Relaxed structures: YGa2AlN4

A uniaxial stress strained YGa2AlN4 along [100]. Positive strain is tensile. Indices refer to the conventional cell of the ordered crystal (Pm). On the hexagonal axes of the simpler crystal in which Al and Y aren't told apart, [100] is of the type <0001>. The atoms and the rest of the lattice relaxed, so that the only stress is the imposed one.

YGa2AlN4 (Pm), -1.6% uniaxial strain along [100], relaxed in PBEsol (VASP):
{"group": "Pm", "cell": {"a": 5.115, "b": 3.315, "c": 5.89, "beta": 90.9}, "sites": [["Al", "1a", 0.9903, 0, 0.3346], ["Ga", "1a", 0.5002, 0, 0.6534], ["Ga", "1b", 0.4997, 0.5, 0.1795], ["N", "1a", 0.365, 0, 0.3301], ["N", "1a", 0.873, 0, 0.6272], ["N", "1b", 0.4303, 0.5, 0.8363], ["N", "1b", 0.8778, 0.5, 0.2026], ["Y", "1b", 0.9836, 0.5, 0.8363]]}

YGa2AlN4 (Pm), -0.8% uniaxial strain along [100], relaxed in PBEsol (VASP):
{"group": "Pm", "cell": {"a": 5.157, "b": 3.309, "c": 5.871, "beta": 90.94}, "sites": [["Al", "1a", 0.9906, 0, 0.3348], ["Ga", "1a", 0.5016, 0, 0.6536], ["Ga", "1b", 0.5005, 0.5, 0.1792], ["N", "1a", 0.3638, 0, 0.3299], ["N", "1a", 0.8716, 0, 0.6277], ["N", "1b", 0.4292, 0.5, 0.8359], ["N", "1b", 0.8764, 0.5, 0.2024], ["Y", "1b", 0.9863, 0.5, 0.8364]]}

YGa2AlN4 (Pm), +0.8% uniaxial strain along [100], relaxed in PBEsol (VASP):
{"group": "Pm", "cell": {"a": 5.24, "b": 3.299, "c": 5.835, "beta": 91.02}, "sites": [["Al", "1a", 0.9911, 0, 0.3352], ["Ga", "1a", 0.5041, 0, 0.6541], ["Ga", "1b", 0.5019, 0.5, 0.1785], ["N", "1a", 0.3614, 0, 0.3296], ["N", "1a", 0.8691, 0, 0.6288], ["N", "1b", 0.4271, 0.5, 0.8353], ["N", "1b", 0.8738, 0.5, 0.202], ["Y", "1b", 0.9914, 0.5, 0.8365]]}

YGa2AlN4 (Pm), +1.6% uniaxial strain along [100], relaxed in PBEsol (VASP):
{"group": "Pm", "cell": {"a": 5.281, "b": 3.293, "c": 5.819, "beta": 91.07}, "sites": [["Al", "1a", 0.9912, 0, 0.3354], ["Ga", "1a", 0.5053, 0, 0.6544], ["Ga", "1b", 0.5025, 0.5, 0.1781], ["N", "1a", 0.3603, 0, 0.3294], ["N", "1a", 0.8679, 0, 0.6294], ["N", "1b", 0.4262, 0.5, 0.8349], ["N", "1b", 0.8726, 0.5, 0.2018], ["Y", "1b", 0.9939, 0.5, 0.8366]]}

YGa2AlN4 (Pm), +1.6% uniaxial strain along [100], other dimensions held, relaxed in PBEsol (VASP):
{"group": "Pm", "cell": {"a": 5.281, "b": 3.304, "c": 5.853, "beta": 91.0}, "sites": [["Al", "1a", 0.9911, 0, 0.3355], ["Ga", "1a", 0.5052, 0, 0.6543], ["Ga", "1b", 0.5024, 0.5, 0.1784], ["N", "1a", 0.3609, 0, 0.3299], ["N", "1a", 0.8686, 0, 0.6291], ["N", "1b", 0.4261, 0.5, 0.8351], ["N", "1b", 0.8731, 0.5, 0.2015], ["Y", "1b", 0.9925, 0.5, 0.8363]]}
